Zr2Fe3Si (P63/mmc)

The starting structure is Materials Project mp-16336.

VASP relaxed the atoms and the lattice in PBE, with PBE PAW potentials (Si, Fe_pv, Zr_sv), a 520 eV cutoff, Gaussian smearing of 0.1 eV and 6×6×3 k-points along the computed cell's own vectors. The spins are collinear and spin–orbit coupling is left out, so no moment has an orbital part. An atom's moment is the part within a sphere round it, so the atoms' moments needn't add up to the cell's. In a test, such moments on V to Ni lay typically 0.2 to 0.4 μB from measured ordered moments. In a test, a search of spin orders like the one below ended with antiparallel spins for three in four known antiferromagnets, and with parallel ones for seven in eight ferromagnets.

Computing times, on virtual CPUs of a shared server
Method | k-points | Work | Runs | Total CPU time
PBE (VASP) | 6×6×3 | 1 cell of 12 atoms, relaxed | 6 | 3.1 h
A total includes any relaxation, mostly from another method's geometry, and further runs for band edges, spin states, other properties or references, whose cells and meshes can differ.

The PBE formation energy is against the pure elements, each relaxed by the same method, and has no fitted corrections. In a test on known compounds, such values lay typically 0.05 eV per atom from measured enthalpies, and over 0.18 in one case of ten. It doesn't show whether the crystal is stable against other compounds.

The crystal is hexagonal, P63/mmc (No. 194), with a = 4.982 Å, c = 8.041 Å. These and the sites are of the conventional cell, and the computed one has 12 atoms.

Element | Site | Position | Spin moment in PBE (μB)
Si | 2a | 0, 0, 0 | −0.01
Fe | 6h | 0.3403, 0.1702, 1/4 | 1.65
Zr | 4f | 1/3, 2/3, 0.0641 | −0.32

Net spin moment of the 12-atom cell: PBE gives 7.80 μB
Formation energy: PBE gives −0.546 eV/atom
Volume: PBE gives 14.40 Å³ per atom

In PBE the state given has parallel spins, and no gap or one of under 0.1 eV. Its spins started with sizes of 3 μB on Fe. The crystal was first relaxed from a start with parallel spins, and two other patterns of signs were then tried at that geometry. The first state is the one given. The nearest other had antiparallel spins that cancel, and lay 7 meV per atom of Fe above it. So small a difference leaves the true order open. The relaxation kept the symmetry of the atoms and their starting spins. Any distortions of under 0.02 Å were then averaged out.